Tetragonal Ca2FeAlSbO3 from first principles

Ca2FeAlSbO3 was derived from Ca2FeAlAsO3 (P4/nmm) by replacing As by Sb.

Method
PBEsol: plane-wave DFT (VASP), gave the structure
HSE06: hybrid DFT (VASP), at the PBEsol geometry
CHGNet 0.3.0: machine-learned potential, relaxed for itself

Computing times, on virtual CPUs of a shared AMD EPYC server
Method | k-points | One run
PBEsol (VASP) | 9×9×2 | not given
mBEEF (VASP) | 9×9×2 | not given
r2SCAN (VASP) | 9×9×2 | not given
HSE06 (VASP) | 5×5×1 | not given
CHGNet 0.3.0 | n/a | under 1 s on 1 CPU
PBEsol+DMFT (w2dynamics) | 10×10×2 | 13 min on 8 CPUs
One run is the wall time to compute the 16-atom cell from scratch, at fixed geometry with those k-points, plus any analysis of its bands, orbitals and charges, which differs between methods. DMFT's k-points and times are for primitive cells, which can have fewer atoms, and one run covers its bands and all the iterations of its loop.

A machine-learned potential finds that this structure, once disturbed, distorts and gains at least 329 meV per atom. The density of states is a broadened average over interpolated bands, and can be 20% or more from the value at the Fermi level itself. Bulk Ca2FeAlSbO3 was computed with parallel spins. At its relaxed geometry under PBEsol, one antiparallel start ends about 250 meV per magnetic atom higher, and no other order was tried.

Properties
Formation energy (eV/atom): PBEsol gives −2.233
Spin moment per atom (μB): PBEsol gives 0.29, HSE06 gives 0.35
Volume per atom (Å³): PBEsol gives 14.11, CHGNet 0.3.0 gives 15.10
Bulk modulus (GPa): CHGNet 0.3.0 gives 60
Density of states within 0.4 eV of E_F (states/eV per atom): PBEsol gives 0.17

It has no band gap in PBEsol, and the states at the Fermi level are mainly Fe d. Dynamical mean-field theory (PBEsol+DMFT in w2dynamics; U = 7.2 eV and J = 0.82 eV on Fe d; a static U of 8 eV on O p and 2 eV on Sb p) describes the paramagnet at 600 K. Such results depend on U and J, and some true Mott insulators stay metals. The paramagnet is a bad metal, in which d electrons of Fe scatter too strongly to form quasiparticles, so it has no mass enhancement. It has unscreened d moments of up to 2.5 μB.

Stability
At 0 K, CHGNet 0.3.0 finds it unstable, with imaginary vibration in a supercell of 64 atoms (down to 106i cm⁻¹).

Structure
The crystal is tetragonal (P4/nmm). Its primitive cell in POSCAR format:
Ca2FeAlSbO3
1.0
3.6766 0 0
0 3.6766 0
0 0 16.6957
O Al Ca Fe Sb
6 2 4 2 2
Direct
0.5 0 0.5601
0 0.5 0.4399
0 0 0.3127
0.5 0.5 0.6873
0.5 0.5 0.3127
0 0 0.6873
0.5 0 0.6682
0 0.5 0.3318
0.5 0 0.2243
0 0.5 0.7757
0.5 0 0.4256
0 0.5 0.5744
0 0 0
0.5 0.5 0
0.5 0 0.891
0 0.5 0.109